Relaxed structures: HfZrN2

Films of HfZrN2 with (010) faces were cut to different thicknesses. Each has the bulk's composition, and bare surfaces. Indices refer to the conventional cell of the ordered crystal (C2/m). On the cubic axes of the simpler crystal in which Zr and Hf aren't told apart, (010) is of the type {110}. The in-plane lattice was held at the bulk's, and all atoms relaxed.

The (010) surface of HfZrN2 (C2/m), 4.8 Å film, relaxed in PBE:
24
Lattice="5.6066 0.0001 0 -1.8768 10.5462 0 0 0 16.2324" pbc="T T F"
N 2.803 0 6.584
Zr 4.632 1.314 6.61
N 0.986 2.656 6.574
Hf 2.772 3.958 6.592
N -0.938 5.273 6.57
Hf 0.958 6.589 6.592
N 2.744 7.89 6.574
Zr -0.902 9.233 6.61
N 0 0 8.116
Hf 1.845 1.326 8.116
N 3.681 2.672 8.116
Zr -0.025 3.953 8.116
N 1.865 5.273 8.116
Zr 3.755 6.594 8.116
N 0.049 7.874 8.116
Hf 1.885 9.221 8.116
N 2.803 0 9.648
Zr 4.632 1.314 9.622
Hf 2.772 3.958 9.641
Hf 0.958 6.589 9.641
Zr -0.902 9.233 9.622
N 0.986 2.656 9.658
N -0.938 5.273 9.662
N 2.744 7.89 9.658

The (010) surface of HfZrN2 (C2/m), 6.5 Å film, relaxed in PBE:
32
Lattice="5.6066 0.0001 0 -1.8768 10.5462 0 0 0 17.8487" pbc="T T F"
N 2.803 0 6.593
Zr 4.663 1.334 6.604
N 0.975 2.655 6.589
Hf 2.796 3.969 6.64
N -0.938 5.273 6.59
Hf 0.933 6.578 6.64
N 2.755 7.891 6.589
Zr -0.933 9.212 6.604
N 0 0 8.026
Hf 1.854 1.318 8.022
Hf 1.876 9.228 8.022
N 3.684 2.665 8.05
Zr -0.016 3.952 8.097
N 1.865 5.273 8.056
Zr 3.746 6.595 8.097
N 0.045 7.881 8.05
N 2.803 0 9.793
Zr 4.684 1.322 9.752
N 0.984 2.608 9.799
Hf 2.814 3.955 9.827
N -0.938 5.273 9.822
Hf 0.916 6.591 9.827
N 2.746 7.938 9.799
Zr -0.954 9.225 9.752
Hf 1.872 1.304 11.209
Zr 0.005 3.939 11.244
Zr 3.724 6.607 11.244
Hf 1.858 9.242 11.209
N 0 0 11.259
N 3.694 2.618 11.26
N 1.865 5.273 11.256
N 0.036 7.928 11.26

The (010) surface of HfZrN2 (C2/m), 8.1 Å film, relaxed in PBE:
40
Lattice="5.6066 0.0001 0 -1.8768 10.5462 0 0 0 19.4649" pbc="T T F"
N 2.803 0 6.603
Zr 4.616 1.326 6.643
N 0.994 2.649 6.598
Hf 2.757 3.967 6.609
N -0.938 5.273 6.6
Hf 0.973 6.58 6.609
N 2.736 7.897 6.598
Zr -0.886 9.22 6.643
Hf 1.843 1.314 8.033
Zr -0.03 3.944 8.012
Zr 3.76 6.603 8.012
Hf 1.887 9.233 8.033
N 0 0 8.053
N 3.672 2.666 8.074
N 1.865 5.273 8.082
N 0.057 7.881 8.074
N 2.803 0 9.732
Zr 4.671 1.324 9.732
N 0.97 2.637 9.732
Hf 2.806 3.957 9.732
N -0.938 5.273 9.732
Hf 0.924 6.589 9.732
N 2.76 7.91 9.732
Zr -0.941 9.223 9.732
N 0 0 11.412
Hf 1.843 1.314 11.431
N 3.672 2.666 11.391
N 1.865 5.273 11.383
N 0.057 7.881 11.391
Hf 1.887 9.233 11.431
Zr -0.03 3.944 11.453
Zr 3.76 6.603 11.453
Zr 4.616 1.326 12.821
Zr -0.886 9.22 12.821
N 2.803 0 12.861
N 0.994 2.649 12.866
Hf 2.757 3.967 12.856
N -0.938 5.273 12.865
Hf 0.973 6.58 12.856
N 2.736 7.897 12.866
